Crystal record: C16H11IO (P1)

C16H11IO was modelled from C16H11ClO (P1) by replacing Cl by I.

The geometry is from r2SCAN+D3(BJ) (our DFT code, 500 eV cutoff). Single-point runs followed with G0W0@r2SCAN (VASP).

Computing times, on virtual CPUs of a shared AMD EPYC server
Method | k-points | One run
r2SCAN+D3(BJ) (our DFT code) | 6×3×2 | 93 s on 1 CPU
r2SCAN+D3(BJ) (VASP) | 6×3×2 | not given
r2SCAN+rVV10 (VASP) | 6×3×2 | not given
TM (VASP) | 6×3×2 | not given
HSE06+D3 (VASP) | 5×3×2 | not given
PBE0-1/3 (VASP) | 3×2×1 | not given
G0W0@r2SCAN (VASP) | 5×3×2 | not given
G0W0+BSE (VASP) | 7×4×2 | not given
One run is the wall time to compute the 29-atom cell from scratch, at fixed geometry with those k-points, plus any analysis of its bands, orbitals and charges, which differs between methods. Semilocal runs correct the energies, forces and stresses of HSE06+D3 (VASP) for a coarse k-mesh, and a single run's time leaves them out. The time of a method with +BSE in its name includes its semilocal bands and screening, but not the run whose gap it borrows.

The G0W0@r2SCAN gap is rough, as its basis and k-mesh aren't fully converged. Spin-orbit coupling is left out of the properties listed below, though the crystal holds I. The formation energy's elemental references include diamond-cubic C and the I2 molecule.

The crystal is triclinic (P1). Its primitive cell in fractional coordinates:
a, b, c = 3.995, 6.472, 12.659 Å; α, β, γ = 91.37°, 93.73°, 105.05°
H 0.7456 0.1678 0.0044
H 0.3971 0.2066 0.071
H 0.1293 0.0576 0.8499
H 0.9286 0.2335 0.6945
H 0.1182 0.6223 0.68
H 0.537 0.8489 0.8194
H 0.1685 0.7024 0.1765
H 0.4066 0.6596 0.3406
H 0.5358 0.4448 0.4873
H 0.9317 0.8751 0.3151
H 0.8055 0.0884 0.169
C 0.6013 0.2861 0.0209
C 0.4479 0.3547 0.9203
C 0.2213 0.2289 0.8421
C 0.1088 0.3286 0.7557
C 0.22 0.5504 0.747
C 0.4492 0.6765 0.8243
C 0.5618 0.576 0.9105
C 0.802 0.6715 0.0019
C 0.8282 0.4919 0.0708
C 0.0322 0.5341 0.1619
C 0.0953 0.3933 0.2435
C 0.3029 0.4873 0.3347
C 0.3754 0.3673 0.418
C 0.2394 0.1465 0.4101
C 0.0341 0.0473 0.3207
C 0.9618 0.1694 0.2381
O 0.9518 0.8612 0.019
I 0.3501 0.9593 0.5336

Property | r2SCAN+D3(BJ) | G0W0@r2SCAN
Band gap (eV) | 2.26 | 4.10
Formation energy (eV/atom) | −0.081 | n/a
Volume per atom (Å³) | 10.87 | n/a

In r2SCAN+D3(BJ) the gap is direct; the valence edge is mainly C p and I p; the conduction edge is mainly C p. The machine-learned potential MACE-MPA-0+D3(BJ) has no result, as it relaxes the crystal to another structure. Excitons were added by the Bethe-Salpeter equation (G0W0+BSE, in VASP), on r2SCAN bands moved rigidly to the gap of G0W0@r2SCAN. In tests, such excitons' binding energies lay 10 to 90% above those of published calculations. The ions are held still. In a polar crystal their screening weakens the real binding, at times severalfold if it is well under 1 eV. Too narrow a borrowed gap puts the excitons too low by as much, and an index too high. In G0W0+BSE, the lowest direct exciton's binding energy is 1.72 eV and the lowest bright exciton's energy is 3.39 eV. The binding energy counts from the smallest direct gap, and that exciton is dark or weak.

At 0 K, rVV10 in our DFT code finds no imaginary vibration at the zone centre.